Crystal record: Ti4Ta2AlCrC4 (P-6m2)

This crystal was derived from Ti2TaAlC2 (P63/mmc; itself made from Ti3AlC2 by substitution) by making a 1 + 1 superlattice of Al and Cr (0001) planes (on the ordered crystal's own axes).

Structure relaxed by PBEsol in the program GPAW. Also run on that structure: r2SCAN (VASP). Relaxed separately: the machine-learned potential PET-OMat-S.

Computing times, on virtual CPUs of a shared server
Method | k-points | One run
PBEsol (GPAW) | 11×11×2 | 2.6 min on 8 CPUs
r2SCAN (VASP) | 11×11×2 | not given
PET-OMat-S | n/a | under 1 s on 1 CPU
One run is the wall time to compute the 12-atom cell from scratch, at fixed geometry with those k-points, plus any analysis of its bands, orbitals and charges, which differs between methods.

The density of states is a broadened average over interpolated bands, and can be 20% or more from the value at the Fermi level itself. The formation energy's elemental references include diamond-cubic C. The spins were started parallel, and another order may lie lower.

Property | Method and value
Formation energy (eV/atom) | PBEsol gives −0.630, PET-OMat-S gives −0.628
Spin moment per atom (μB) | PBEsol gives 0.22, r2SCAN gives 0.23
Volume per atom (Å³) | PBEsol gives 12.51, PET-OMat-S gives 12.76
Bulk modulus (GPa) | PET-OMat-S gives 200
Density of states within 0.4 eV of E_F (states/eV per atom) | PBEsol gives 0.45, r2SCAN gives 0.38

It has no band gap in PBEsol, and the states at the Fermi level are mainly Ti d and Cr d.

At 0 K, PET-OMat-S finds no imaginary vibration in a supercell of 48 atoms.

The crystal is hexagonal (P-6m2). Its primitive cell in fractional coordinates:
a, b, c = 3.067, 3.067, 18.427 Å; α, β, γ = 90°, 90°, 120°
C 0.3333 0.6667 0.43
C 0.6667 0.3333 0.9252
C 0.3333 0.6667 0.07
C 0.6667 0.3333 0.5748
Cr 0 0 0.75
Al 0 0 0.25
Ti 0.6667 0.3333 0.3708
Ti 0.3333 0.6667 0.864
Ti 0.3333 0.6667 0.636
Ti 0.6667 0.3333 0.1292
Ta 0 0 0.5027
Ta 0 0 0.9973